Relaxed structures: VMo

In VMo, every Mo atom was replaced by W or Re. Each began in the structure of VMo, and the atoms and the lattice relaxed within its symmetry.

VMo (Pm-3m), relaxed in PBEsol+SOC (VASP):
{"group": "Pm-3m", "cell": {"a": 3.037}, "sites": [["Mo", "1b", 0.5, 0.5, 0.5], ["V", "1a", 0, 0, 0]]}

VMo (Pm-3m), relaxed in BEEF-vdW (VASP):
{"group": "Pm-3m", "cell": {"a": 3.075}, "sites": [["Mo", "1b", 0.5, 0.5, 0.5], ["V", "1a", 0, 0, 0]]}

VMo (Pm-3m), relaxed in LAK (VASP):
{"group": "Pm-3m", "cell": {"a": 3.103}, "sites": [["Mo", "1b", 0.5, 0.5, 0.5], ["V", "1a", 0, 0, 0]]}

VMo (Pm-3m), relaxed in optB88-vdW (SIESTA):
{"group": "Pm-3m", "cell": {"a": 3.074}, "sites": [["Mo", "1b", 0.5, 0.5, 0.5], ["V", "1a", 0, 0, 0]]}

VW (Pm-3m), relaxed in PBEsol+SOC (VASP):
{"group": "Pm-3m", "cell": {"a": 3.045}, "sites": [["V", "1a", 0, 0, 0], ["W", "1b", 0.5, 0.5, 0.5]]}

VW (Pm-3m), relaxed in BEEF-vdW (VASP):
{"group": "Pm-3m", "cell": {"a": 3.085}, "sites": [["V", "1a", 0, 0, 0], ["W", "1b", 0.5, 0.5, 0.5]]}

VW (Pm-3m), relaxed in LAK (VASP):
{"group": "Pm-3m", "cell": {"a": 3.097}, "sites": [["V", "1a", 0, 0, 0], ["W", "1b", 0.5, 0.5, 0.5]]}

VW (Pm-3m), relaxed in optB88-vdW (SIESTA):
{"group": "Pm-3m", "cell": {"a": 3.084}, "sites": [["V", "1a", 0, 0, 0], ["W", "1b", 0.5, 0.5, 0.5]]}

VRe (Pm-3m), relaxed in PBEsol+SOC (VASP):
{"group": "Pm-3m", "cell": {"a": 3.007}, "sites": [["Re", "1b", 0.5, 0.5, 0.5], ["V", "1a", 0, 0, 0]]}

VRe (Pm-3m), relaxed in BEEF-vdW (VASP):
{"group": "Pm-3m", "cell": {"a": 3.037}, "sites": [["Re", "1b", 0.5, 0.5, 0.5], ["V", "1a", 0, 0, 0]]}

VRe (Pm-3m), relaxed in LAK (VASP):
{"group": "Pm-3m", "cell": {"a": 3.051}, "sites": [["Re", "1b", 0.5, 0.5, 0.5], ["V", "1a", 0, 0, 0]]}

VRe (Pm-3m), relaxed in HSE06 (our DFT code):
{"group": "Pm-3m", "cell": {"a": 3.01}, "sites": [["Re", "1b", 0.5, 0.5, 0.5], ["V", "1a", 0, 0, 0]]}

VRe (Pm-3m), relaxed in optB88-vdW (SIESTA):
{"group": "Pm-3m", "cell": {"a": 3.041}, "sites": [["Re", "1b", 0.5, 0.5, 0.5], ["V", "1a", 0, 0, 0]]}
